Relaxed structures: Mg2Si

Biaxial strain was applied to Mg2Si in the (001) plane. Positive strain is tensile. The atoms and the rest of the lattice relaxed, so that the only stress is the imposed one.

Mg2Si (Fm-3m), -0.8% biaxial strain in the (001) plane, relaxed in PBEsol (Quantum ESPRESSO):
{"group": "I4/mmm", "cell": {"a": 4.433, "c": 6.342}, "sites": [["Mg", "4d", 0, 0.5, 0.25], ["Si", "2a", 0, 0, 0]]}

Mg2Si (Fm-3m), -0.8% biaxial strain in the (001) plane, relaxed in LDA (GPAW):
{"group": "I4/mmm", "cell": {"a": 4.391, "c": 6.282}, "sites": [["Mg", "4d", 0, 0.5, 0.25], ["Si", "2a", 0, 0, 0]]}

Mg2Si (Fm-3m), -0.8% biaxial strain in the (001) plane, relaxed in r2SCAN+D3(BJ) (GPAW):
{"group": "I4/mmm", "cell": {"a": 4.42, "c": 6.32}, "sites": [["Mg", "4d", 0, 0.5, 0.25], ["Si", "2a", 0, 0, 0]]}

Mg2Si (Fm-3m), -1.6% biaxial strain in the (001) plane, relaxed in PBEsol (Quantum ESPRESSO):
{"group": "I4/mmm", "cell": {"a": 4.398, "c": 6.364}, "sites": [["Mg", "4d", 0, 0.5, 0.25], ["Si", "2a", 0, 0, 0]]}

Mg2Si (Fm-3m), -1.6% biaxial strain in the (001) plane, relaxed in LDA (GPAW):
{"group": "I4/mmm", "cell": {"a": 4.356, "c": 6.305}, "sites": [["Mg", "4d", 0, 0.5, 0.25], ["Si", "2a", 0, 0, 0]]}

Mg2Si (Fm-3m), -2.4% biaxial strain in the (001) plane, relaxed in PBEsol (Quantum ESPRESSO):
{"group": "I4/mmm", "cell": {"a": 4.362, "c": 6.387}, "sites": [["Mg", "4d", 0, 0.5, 0.25], ["Si", "2a", 0, 0, 0]]}

Mg2Si (Fm-3m), -2.4% biaxial strain in the (001) plane, relaxed in LDA (GPAW):
{"group": "I4/mmm", "cell": {"a": 4.32, "c": 6.328}, "sites": [["Mg", "4d", 0, 0.5, 0.25], ["Si", "2a", 0, 0, 0]]}

Mg2Si (Fm-3m), -2.4% biaxial strain in the (001) plane, relaxed in r2SCAN+D3(BJ) (GPAW):
{"group": "I4/mmm", "cell": {"a": 4.348, "c": 6.361}, "sites": [["Mg", "4d", 0, 0.5, 0.25], ["Si", "2a", 0, 0, 0]]}

Mg2Si (Fm-3m), -2.4% biaxial strain in the (001) plane, other dimensions held, relaxed in PBEsol (Quantum ESPRESSO):
{"group": "I4/mmm", "cell": {"a": 4.362, "c": 6.32}, "sites": [["Mg", "4d", 0, 0.5, 0.25], ["Si", "2a", 0, 0, 0]]}

Mg2Si (Fm-3m), -2.4% biaxial strain in the (001) plane, other dimensions held, relaxed in LDA (GPAW):
{"group": "I4/mmm", "cell": {"a": 4.32, "c": 6.26}, "sites": [["Mg", "4d", 0, 0.5, 0.25], ["Si", "2a", 0, 0, 0]]}

Mg2Si (Fm-3m), -2.4% biaxial strain in the (001) plane, other dimensions held, relaxed in r2SCAN+D3(BJ) (GPAW):
{"group": "I4/mmm", "cell": {"a": 4.348, "c": 6.301}, "sites": [["Mg", "4d", 0, 0.5, 0.25], ["Si", "2a", 0, 0, 0]]}
